Relaxed structures: GaAl4As3Sb2

In GaAl4As3Sb2, every Al atom was replaced by B or In. Each began in the structure of GaAl4As3Sb2, and the atoms and the lattice relaxed within its symmetry.

GaB4As3Sb2 (R3m), unstable to distortion according to a learned potential, relaxed in PBEsol (our DFT code):
{"group": "R3m", "cell": {"a": 3.4, "c": 51.378}, "sites": [["As", "3a", 0, 0, 0.0554], ["As", "3a", 0, 0, 0.6686], ["As", "3a", 0, 0, 0.837], ["B", "3a", 0, 0, 0.0151], ["B", "3a", 0, 0, 0.1834], ["B", "3a", 0, 0, 0.4019], ["B", "3a", 0, 0, 0.7972], ["Ga", "3a", 0, 0, 0.6171], ["Sb", "3a", 0, 0, 0.2283], ["Sb", "3a", 0, 0, 0.446]]}

GaIn4As3Sb2 (R3m), relaxed in r2SCAN (our DFT code):
{"group": "R3m", "cell": {"a": 4.388, "c": 53.791}, "sites": [["As", "3a", 0, 0, 0.1484], ["As", "3a", 0, 0, 0.3513], ["As", "3a", 0, 0, 0.9529], ["Ga", "3a", 0, 0, 0.397], ["In", "3a", 0, 0, 0.0022], ["In", "3a", 0, 0, 0.1974], ["In", "3a", 0, 0, 0.6038], ["In", "3a", 0, 0, 0.7992], ["Sb", "3a", 0, 0, 0.5512], ["Sb", "3a", 0, 0, 0.7464]]}

GaIn4As3Sb2 (R3m), relaxed in PBEsol (our DFT code):
{"group": "R3m", "cell": {"a": 4.371, "c": 53.541}, "sites": [["As", "3a", 0, 0, 0.0471], ["As", "3a", 0, 0, 0.6488], ["As", "3a", 0, 0, 0.8517], ["Ga", "3a", 0, 0, 0.6029], ["In", "3a", 0, 0, 0.2008], ["In", "3a", 0, 0, 0.3961], ["In", "3a", 0, 0, 0.8026], ["In", "3a", 0, 0, 0.9977], ["Sb", "3a", 0, 0, 0.2536], ["Sb", "3a", 0, 0, 0.4487]]}

GaIn4As3Sb2 (R3m), relaxed in LDA (CP2K):
{"group": "R3m", "cell": {"a": 4.339, "c": 53.137}, "sites": [["As", "3a", 0, 0, 0.1484], ["As", "3a", 0, 0, 0.3513], ["As", "3a", 0, 0, 0.9528], ["Ga", "3a", 0, 0, 0.3972], ["In", "3a", 0, 0, 0.0022], ["In", "3a", 0, 0, 0.1975], ["In", "3a", 0, 0, 0.6037], ["In", "3a", 0, 0, 0.7992], ["Sb", "3a", 0, 0, 0.5512], ["Sb", "3a", 0, 0, 0.7465]]}
